Crystal record: Cs4MnNi3F12 (R-3m)

This crystal was derived from Cs4CdNi3F12 (R-3m) by replacing Cd by Mn.

How was it computed?
Structure relaxed by r2SCAN in the program VASP. Also run on that structure: the hybrid HSE03 (VASP) and PBEsol+U (VASP; U = 4 eV on Mn d, U = 5.3 eV on Ni d). Relaxed separately: PBEsol (GPAW).

Computing times, on virtual CPUs of a shared server
Method | k-points | One run
r2SCAN (VASP) | 4×4×4 | not given
r2SCAN (GPAW) | 4×4×4 | 90 min on 8 CPUs
PBEsol (GPAW) | 4×4×4 | 10 min on 8 CPUs
PBEsol+U (VASP) | 4×4×4 | not given
rSCAN (VASP) | 4×4×4 | not given
HSE03 (VASP) | 2×2×2 | not given
One run is the wall time to compute the 20-atom cell from scratch, at fixed geometry with those k-points, plus any analysis of its bands, orbitals and charges, which differs between methods.

The formation energy's elemental references include antiferromagnetic fcc Mn. The spins were started parallel, and another order may lie lower.

Where are the atoms?
data_Cs4MnNi3F12
_symmetry_space_group_name_H-M 'R-3m'
_symmetry_Int_Tables_number 166
_cell_length_a 6.14
_cell_length_b 6.14
_cell_length_c 29.644
_cell_angle_alpha 90
_cell_angle_beta 90
_cell_angle_gamma 120
loop_
_atom_site_label
_atom_site_fract_x
_atom_site_fract_y
_atom_site_fract_z
F1 0.0498 0.5249 0.1221
F2 0.1698 0.3396 0.0402
Ni1 0 0 0.4087
Ni2 0 0 0.5
Mn1 0 0 0
Cs1 0 0 0.2862
Cs2 0 0 0.1295

Mn has 6 F at 2.16 Å.

What does the calculation predict?
Property | Method and value
Band gap (eV) | r2SCAN gives 2.34, HSE03 gives 4.75, PBEsol gives 0.71, PBEsol+U gives 3.60
Formation energy (eV/atom) | r2SCAN gives −2.708, PBEsol gives −2.212
Spin moment per atom (μB) | r2SCAN gives 0.55, HSE03 gives 0.55, PBEsol gives 0.55, PBEsol+U gives 0.55
Volume per atom (Å³) | r2SCAN gives 16.13, PBEsol gives 15.92

In r2SCAN the valence edge is mainly Mn d and F p; the conduction edge is mainly Ni d.

What is known of its stability?
At 0 K, the machine-learned potential PET-OMat-S finds no imaginary vibration in a supercell of 80 atoms.